Trigonal NbTiSe2Te2 from first principles

NbTiSe2Te2 was derived from WMoSe2Te2 (P3m1; itself made from WTe2 by substitution) by replacing Mo by Ti, then replacing W by Nb.

We optimised the atoms and lattice with plane-wave rev-vdW-DF2 in VASP, keeping the symmetry. We then ran r2SCAN+rVV10 (VASP) on the result. For comparison we relaxed it with LDA (GPAW).

Computing times, on virtual CPUs of a shared server
Method | k-points | One run
rev-vdW-DF2 (VASP) | 11×11×3 | not given
LDA (GPAW) | 11×11×3 | 94 s on 2 CPUs
r2SCAN+rVV10 (VASP) | 11×11×3 | not given
One run is the wall time to compute the 6-atom cell from scratch, at fixed geometry with those k-points, plus any analysis of its bands, orbitals and charges, which differs between methods.

The density of states is a broadened average over interpolated bands, and can be 20% or more from the value at the Fermi level itself.

The crystal is trigonal, P3m1 (No. 156), with a = 3.577 Å, c = 13.376 Å. Its sites are Se 1c (2/3, 1/3, 0.8772), 1b (1/3, 2/3, 0.3715); Ti 1c (2/3, 1/3, 0.2602); Te 1b (1/3, 2/3, 0.1175), 1c (2/3, 1/3, 0.6150); Nb 1b (1/3, 2/3, 0.7585).

Formation energy (eV/atom): rev-vdW-DF2 gives −0.735
Volume per atom (Å³): rev-vdW-DF2 gives 24.70, LDA gives 23.01
Density of states at E_F (states/eV per atom): rev-vdW-DF2 gives 0.72, r2SCAN+rVV10 gives 0.56, LDA gives 0.80

It has no band gap in rev-vdW-DF2, and the states at the Fermi level are mainly Nb d and Ti d.